Relaxed structures: Mg6GaAl

In Mg6GaAl, one Al atom in 4 was replaced by Ge or Pb. All runs used one cell of 32 atoms, in which the atoms and the lattice relaxed.

Mg6GaAl (P4/mmm), relaxed in r2SCAN:
{"group": "P4/mmm", "cell": {"a": 4.361, "c": 8.584}, "sites": [["Al", "1d", 0.5, 0.5, 0.5], ["Ga", "1c", 0.5, 0.5, 0], ["Mg", "1a", 0, 0, 0], ["Mg", "1b", 0, 0, 0.5], ["Mg", "4i", 0, 0.5, 0.2485]]}

Mg6GaAl (P4/mmm), relaxed in PBEsol:
{"group": "P4/mmm", "cell": {"a": 4.359, "c": 8.581}, "sites": [["Al", "1d", 0.5, 0.5, 0.5], ["Ga", "1c", 0.5, 0.5, 0], ["Mg", "1a", 0, 0, 0], ["Mg", "1b", 0, 0, 0.5], ["Mg", "4i", 0, 0.5, 0.2483]]}

Mg6GaAl (P4/mmm), relaxed in r2SCAN+SOC:
{"group": "P4/mmm", "cell": {"a": 4.357, "c": 8.598}, "sites": [["Al", "1d", 0.5, 0.5, 0.5], ["Ga", "1c", 0.5, 0.5, 0], ["Mg", "1a", 0, 0, 0], ["Mg", "1b", 0, 0, 0.5], ["Mg", "4i", 0, 0.5, 0.2485]]}

Mg6GaAl (P4/mmm), relaxed in HSE06:
{"group": "P4/mmm", "cell": {"a": 4.387, "c": 8.629}, "sites": [["Al", "1d", 0.5, 0.5, 0.5], ["Ga", "1c", 0.5, 0.5, 0], ["Mg", "1a", 0, 0, 0], ["Mg", "1b", 0, 0, 0.5], ["Mg", "4i", 0, 0.5, 0.2491]]}

Ge substituting for Al in Mg6GaAl (P4/mmm), 1 in 4, relaxed in r2SCAN:
{"group": "I4/mmm", "cell": {"a": 8.609, "c": 17.51}, "sites": [["Al", "2a", 0, 0, 0], ["Al", "4c", 0, 0.5, 0], ["Ga", "4d", 0, 0.5, 0.25], ["Ga", "4e", 0, 0, 0.251], ["Ge", "2b", 0, 0, 0.5], ["Mg", "8f", 0.25, 0.25, 0.25], ["Mg", "8h", 0.2488, 0.2488, 0.5], ["Mg", "16n", 0, 0.2497, 0.3743], ["Mg", "16n", 0, 0.2507, 0.1254]]}

Ge substituting for Al in Mg6GaAl (P4/mmm), 1 in 4, relaxed in PBEsol:
{"group": "I4/mmm", "cell": {"a": 8.616, "c": 17.476}, "sites": [["Al", "2a", 0, 0, 0], ["Al", "4c", 0, 0.5, 0], ["Ga", "4d", 0, 0.5, 0.25], ["Ga", "4e", 0, 0, 0.2507], ["Ge", "2b", 0, 0, 0.5], ["Mg", "8f", 0.25, 0.25, 0.25], ["Mg", "8h", 0.2488, 0.2488, 0.5], ["Mg", "16n", 0, 0.2493, 0.3743], ["Mg", "16n", 0, 0.2507, 0.1254]]}

Ge substituting for Al in Mg6GaAl (P4/mmm), 1 in 4, relaxed in r2SCAN+SOC:
{"group": "I4/mmm", "cell": {"a": 8.612, "c": 17.496}, "sites": [["Al", "2a", 0, 0, 0], ["Al", "4c", 0, 0.5, 0], ["Ga", "4d", 0, 0.5, 0.25], ["Ga", "4e", 0, 0, 0.2509], ["Ge", "2b", 0, 0, 0.5], ["Mg", "8f", 0.25, 0.25, 0.25], ["Mg", "8h", 0.2488, 0.2488, 0.5], ["Mg", "16n", 0, 0.2496, 0.3743], ["Mg", "16n", 0, 0.2506, 0.1254]]}

Ge substituting for Al in Mg6GaAl (P4/mmm), 1 in 4, relaxed in HSE06:
{"group": "I4/mmm", "cell": {"a": 8.653, "c": 17.618}, "sites": [["Al", "2a", 0, 0, 0], ["Al", "4c", 0, 0.5, 0], ["Ga", "4d", 0, 0.5, 0.25], ["Ga", "4e", 0, 0, 0.2512], ["Ge", "2b", 0, 0, 0.5], ["Mg", "8f", 0.25, 0.25, 0.25], ["Mg", "8h", 0.2487, 0.2487, 0.5], ["Mg", "16n", 0, 0.2496, 0.3747], ["Mg", "16n", 0, 0.2508, 0.125]]}

Pb substituting for Al in Mg6GaAl (P4/mmm), 1 in 4, relaxed in r2SCAN:
{"group": "I4/mmm", "cell": {"a": 8.668, "c": 17.648}, "sites": [["Al", "2a", 0, 0, 0], ["Al", "4c", 0, 0.5, 0], ["Ga", "4d", 0, 0.5, 0.25], ["Ga", "4e", 0, 0, 0.2521], ["Mg", "8f", 0.25, 0.25, 0.25], ["Mg", "8h", 0.2442, 0.2442, 0], ["Mg", "16n", 0, 0.2487, 0.1266], ["Mg", "16n", 0, 0.2556, 0.3719], ["Pb", "2b", 0, 0, 0.5]]}

Pb substituting for Al in Mg6GaAl (P4/mmm), 1 in 4, relaxed in PBEsol:
{"group": "I4/mmm", "cell": {"a": 8.682, "c": 17.58}, "sites": [["Al", "2a", 0, 0, 0], ["Al", "4c", 0, 0.5, 0], ["Ga", "4d", 0, 0.5, 0.25], ["Ga", "4e", 0, 0, 0.2521], ["Mg", "8f", 0.25, 0.25, 0.25], ["Mg", "8h", 0.2443, 0.2443, 0], ["Mg", "16n", 0, 0.2486, 0.1266], ["Mg", "16n", 0, 0.2554, 0.3719], ["Pb", "2b", 0, 0, 0.5]]}

Pb substituting for Al in Mg6GaAl (P4/mmm), 1 in 4, relaxed in r2SCAN+SOC:
{"group": "I4/mmm", "cell": {"a": 8.681, "c": 17.577}, "sites": [["Al", "2a", 0, 0, 0], ["Al", "4c", 0, 0.5, 0], ["Ga", "4d", 0, 0.5, 0.25], ["Ga", "4e", 0, 0, 0.2521], ["Mg", "8f", 0.25, 0.25, 0.25], ["Mg", "8h", 0.2442, 0.2442, 0], ["Mg", "16n", 0, 0.2486, 0.1266], ["Mg", "16n", 0, 0.2556, 0.3719], ["Pb", "2b", 0, 0, 0.5]]}

Pb substituting for Al in Mg6GaAl (P4/mmm), 1 in 4, relaxed in HSE06:
{"group": "I4/mmm", "cell": {"a": 8.711, "c": 17.757}, "sites": [["Al", "2a", 0, 0, 0], ["Al", "4c", 0, 0.5, 0], ["Ga", "4d", 0, 0.5, 0.25], ["Ga", "4e", 0, 0, 0.2522], ["Mg", "8f", 0.25, 0.25, 0.25], ["Mg", "8h", 0.2442, 0.2442, 0], ["Mg", "16n", 0, 0.2488, 0.1262], ["Mg", "16n", 0, 0.2556, 0.3722], ["Pb", "2b", 0, 0, 0.5]]}
